Monoclinic Mg4HgZnO6 from first principles

Mg4HgZnO6 was built from Mg4CdZnO6 (P2/m; itself made from Mg2ZnO3 by substitution) by replacing Cd by Hg.

r2SCAN: meta-GGA DFT (VASP), gave the structure
HSE06@PBE: hybrid DFT (GPAW), at the r2SCAN geometry
PBEsol: plane-wave DFT (VASP), relaxed for itself

Computing times, on virtual CPUs of a shared Intel Xeon server
Method | k-points | One run
r2SCAN (VASP) | 5×8×3 | not given
r2SCAN (GPAW) | 5×8×3 | 4.5 min on 8 CPUs
PBEsol (VASP) | 5×8×3 | not given
rSCAN (Quantum ESPRESSO) | 5×8×3 | not given
HSE06@PBE (GPAW) | 3×5×2 | 4.5 min on 4 CPUs
One run is the wall time to compute the 12-atom cell from scratch, at fixed geometry with those k-points, plus any analysis of its bands, orbitals and charges, which differs between methods.

A machine-learned potential finds that this structure, once disturbed, distorts and gains at least 31 meV per atom. Spin-orbit coupling is left out of the properties listed below, though the crystal holds Hg.

The crystal is monoclinic (P2/m). Its primitive cell in extended XYZ format, in Å:
12
Lattice="5.3198 0 -0.0372 0 3.0443 0 -0.0529 0 7.6124" pbc="T T T"
O 0.746 1.522 1.368
O 1.691 0 6.067
O -0.026 0 3.806
O 3.576 0 1.508
O 4.521 1.522 6.207
O 2.633 1.522 3.788
Mg 0.858 1.522 4.992
Mg 1.739 0 2.583
Mg 3.528 0 4.993
Mg 4.409 1.522 2.583
Zn 0 0 0
Hg 2.66 1.522 -0.019

Mg has 6 O at 2.04 to 2.19 Å; Zn has 6 O at 2.18 to 2.33 Å; Hg has 6 O at 2.34 to 2.36 Å.

Property | r2SCAN | HSE06@PBE | PBEsol
Band gap (eV) | 1.78 | 2.75 | 1.26
Formation energy (eV/atom) | −2.238 | n/a | −2.076
Volume per atom (Å³) | 10.27 | n/a | 10.30
Harmonic-mean electron mass (m_e) | 0.319 | n/a | 0.268
Highest TO phonon at Γ (cm⁻¹) | n/a | n/a | 596

In r2SCAN the gap is indirect; the valence edge is mainly O p and Hg d; the conduction edge is mainly O p, Hg s and O s.

At 0 K, PBEsol finds it unstable, with imaginary vibration at the zone centre (down to 31i cm⁻¹).